Relaxed structures: LaCuO3

In LaCuO3, every O atom was replaced by N, S or Se. Each began in the structure of LaCuO3, and the atoms and the lattice relaxed within its symmetry.

LaCuO3 (R-3c), relaxed in LDA (VASP):
{"group": "R-3c", "cell": {"a": 5.415, "c": 12.944}, "sites": [["Cu", "6b", 0, 0, 0], ["La", "6a", 0, 0, 0.25], ["O", "18e", 0, 0.4524, 0.75]]}

LaCuN3 (started in R-3m), relaxed in PBEsol (Quantum ESPRESSO):
{"group": "Pm-3m", "cell": {"a": 3.855}, "sites": [["Cu", "1a", 0, 0, 0], ["La", "1b", 0.5, 0.5, 0.5], ["N", "3d", 0, 0, 0.5]]}

LaCuN3 (started in R-3m), relaxed in LDA (VASP):
{"group": "Pm-3m", "cell": {"a": 3.822}, "sites": [["Cu", "1a", 0, 0, 0], ["La", "1b", 0.5, 0.5, 0.5], ["N", "3d", 0, 0, 0.5]]}

LaCuN3 (R-3m), relaxed in AM05 (SIESTA):
{"group": "R-3m", "cell": {"a": 5.478, "c": 6.707}, "sites": [["Cu", "3a", 0, 0, 0], ["La", "3b", 0, 0, 0.5], ["N", "9d", 0, 0.5, 0.5]]}

LaCuS3 (R-3c), relaxed in PBEsol (Quantum ESPRESSO):
{"group": "R-3c", "cell": {"a": 6.873, "c": 13.762}, "sites": [["Cu", "6b", 0, 0, 0], ["La", "6a", 0, 0, 0.25], ["S", "18e", 0, 0.417, 0.75]]}

LaCuS3 (R-3c), relaxed in LDA (VASP):
{"group": "R-3c", "cell": {"a": 6.836, "c": 13.615}, "sites": [["Cu", "6b", 0, 0, 0], ["La", "6a", 0, 0, 0.25], ["S", "18e", 0, 0.4172, 0.75]]}

LaCuS3 (R-3c), relaxed in AM05 (SIESTA):
{"group": "R-3c", "cell": {"a": 6.921, "c": 13.855}, "sites": [["Cu", "6b", 0, 0, 0], ["La", "6a", 0, 0, 0.25], ["S", "18e", 0, 0.416, 0.75]]}

LaCuSe3 (R-3c), relaxed in PBEsol (Quantum ESPRESSO):
{"group": "R-3c", "cell": {"a": 7.346, "c": 13.814}, "sites": [["Cu", "6b", 0, 0, 0], ["La", "6a", 0, 0, 0.25], ["Se", "18e", 0, 0.4087, 0.75]]}

LaCuSe3 (R-3c), relaxed in LDA (VASP):
{"group": "R-3c", "cell": {"a": 7.303, "c": 13.669}, "sites": [["Cu", "6b", 0, 0, 0], ["La", "6a", 0, 0, 0.25], ["Se", "18e", 0, 0.4088, 0.75]]}

LaCuSe3 (R-3c), relaxed in AM05 (SIESTA):
{"group": "R-3c", "cell": {"a": 7.405, "c": 14.003}, "sites": [["Cu", "6b", 0, 0, 0], ["La", "6a", 0, 0, 0.25], ["Se", "18e", 0, 0.4072, 0.75]]}

LaCuN3 (R-3m), held on the lattice of LaCuO3, relaxed in r2SCAN (VASP):
{"group": "R-3m", "cell": {"a": 5.497, "c": 6.581}, "sites": [["Cu", "3a", 0, 0, 0], ["La", "3b", 0, 0, 0.5], ["N", "9d", 0, 0.5, 0.5]]}

LaCuN3 (R-3m), held on the lattice of LaCuO3, relaxed in PBEsol (Quantum ESPRESSO):
{"group": "R-3m", "cell": {"a": 5.476, "c": 6.526}, "sites": [["Cu", "3a", 0, 0, 0], ["La", "3b", 0, 0, 0.5], ["N", "9d", 0, 0.5, 0.5]]}

LaCuN3 (R-3m), held on the lattice of LaCuO3, relaxed in LDA (VASP):
{"group": "R-3m", "cell": {"a": 5.422, "c": 6.464}, "sites": [["Cu", "3a", 0, 0, 0], ["La", "3b", 0, 0, 0.5], ["N", "9d", 0, 0.5, 0.5]]}

LaCuN3 (R-3m), held on the lattice of LaCuO3, relaxed in AM05 (SIESTA):
{"group": "R-3m", "cell": {"a": 5.489, "c": 6.543}, "sites": [["Cu", "3a", 0, 0, 0], ["La", "3b", 0, 0, 0.5], ["N", "9d", 0, 0.5, 0.5]]}
